Computed properties of CsLi3S2 (P-4m2)

This crystal was built from CsRb3S2 (P-4m2) by replacing Rb by Li.

How was it computed?
PBEsol: plane-wave DFT (GPAW), gave the structure
HSE06: hybrid DFT (VASP), relaxed for itself
SevenNet-0: machine-learned potential, relaxed for itself

Computing times, on virtual CPUs of a shared Intel Xeon server
Method | k-points | One run
PBEsol (GPAW) | 6×6×4 | 34 s on 2 CPUs
r2SCAN (VASP) | 6×6×4 | not given
DD-r2SCANH (VASP) | 3×3×2 | not given
HSE06 (VASP) | 4×4×3 | not given
SevenNet-0 | n/a | under 1 s on 1 CPU
One run is the wall time to compute the 6-atom cell from scratch, at fixed geometry with those k-points, plus any analysis of its bands, orbitals and charges, which differs between methods. One run of DD-r2SCANH (VASP) leaves out the run for its permittivity. Semilocal runs correct the energies, forces and stresses of HSE06 (VASP) for a coarse k-mesh, and a single run's time leaves them out.

A machine-learned potential finds that this structure, once disturbed, distorts and gains at least 263 meV per atom. The formation energy's elemental references include the S8 molecule. The HSE06 k-mesh is coarse, which can put its gap about 0.05 eV off.

What does the calculation predict?
Band gap (eV): PBEsol gives 1.76, HSE06 gives 2.77
Formation energy (eV/atom): PBEsol gives −0.951, HSE06 gives −0.980, SevenNet-0 gives −0.886
Volume per atom (Å³): PBEsol gives 23.18, HSE06 gives 23.55, SevenNet-0 gives 24.32
Harmonic-mean electron mass (m_e): PBEsol gives 0.379, HSE06 gives 0.400
Harmonic-mean hole mass (m_e): PBEsol gives 1.20, HSE06 gives 1.21
Highest TO phonon at Γ (cm⁻¹): PBEsol gives 356, SevenNet-0 gives 310

In PBEsol the gap is indirect; the valence edge is mainly S p; the conduction edge is mainly Li s and S s. The hybrid DD-r2SCANH in the program VASP disagrees on the band gap, giving 3.63 eV.

What is known of its stability?
At 0 K, PBEsol finds it unstable, with imaginary vibration at the zone centre (down to 178i cm⁻¹).

Where are the atoms?
The crystal is tetragonal (P-4m2). Its primitive cell in POSCAR format:
CsLi3S2
1.0
4.5937 0 0
0 4.5937 0
0 0 6.5922
S Li Cs
2 3 1
Direct
0 0.5 0.3176
0.5 0 0.6824
0.5 0.5 0
0.5 0.5 0.5
0 0 0.5
0 0 0